Computed properties of BaCo3O4 (Cmmm)

This crystal was derived from BaCu3O4 (Cmmm) by replacing Cu by Co.

Structure relaxed by PBEsol in the program VASP. Also run on that structure: r2SCAN (VASP). Relaxed separately: the machine-learned potential PET-OMat-S.

Computing times, on virtual CPUs of a shared Intel Xeon server
Method | k-points | One run
PBEsol (VASP) | 8×8×10 | 2.9 min on 8 CPUs
r2SCAN (VASP) | 8×8×10 | 19 min on 16 CPUs
PET-OMat-S | n/a | under 1 s on 1 CPU
One run is the wall time to compute the 8-atom cell from scratch, at fixed geometry with those k-points, plus any analysis of its bands, orbitals and charges, which differs between methods.

PBEsol often misses the gap of magnetic compounds like this one. The density of states is a broadened average over interpolated bands, and can be 20% or more from the value at the Fermi level itself. Bulk BaCo3O4 was computed with parallel spins. At its relaxed geometry under PBEsol, one antiparallel start ends about 80 meV per magnetic atom higher, and no other order was tried.

The crystal is orthorhombic (Cmmm). Its primitive cell in extended XYZ format, in Å:
8
Lattice="2.6431 -5.3473 0 2.6431 5.3473 0 0 0 4.0536" pbc="T T T"
O 3.889 -1.388 2.027
O 1.397 1.388 2.027
O 3.889 1.388 2.027
O 1.397 -1.388 2.027
Co 2.643 0 2.027
Co 2.643 -2.768 2.027
Co 2.643 2.768 2.027
Ba 0 0 0

At 0 K, PET-OMat-S finds it unstable, with imaginary vibration in a supercell of 64 atoms (down to 116i cm⁻¹).

Property | Method and value
Formation energy (eV/atom) | PBEsol gives −1.260
Spin moment per atom (μB) | PBEsol gives 0.52, r2SCAN gives 0.57
Volume per atom (Å³) | PBEsol gives 14.32, PET-OMat-S gives 15.67
Bulk modulus (GPa) | PET-OMat-S gives 61
Density of states at E_F (states/eV per atom) | PBEsol gives 0.95, r2SCAN gives 0.59

It has no band gap in PBEsol, and the states at the Fermi level are mainly Co d. The hybrid HSE06 in the program VASP has no result, as it failed a test of convergence. PBEsol+DMFT in the program w2dynamics has no result, as its moments came out too far above those with which the cell was relaxed.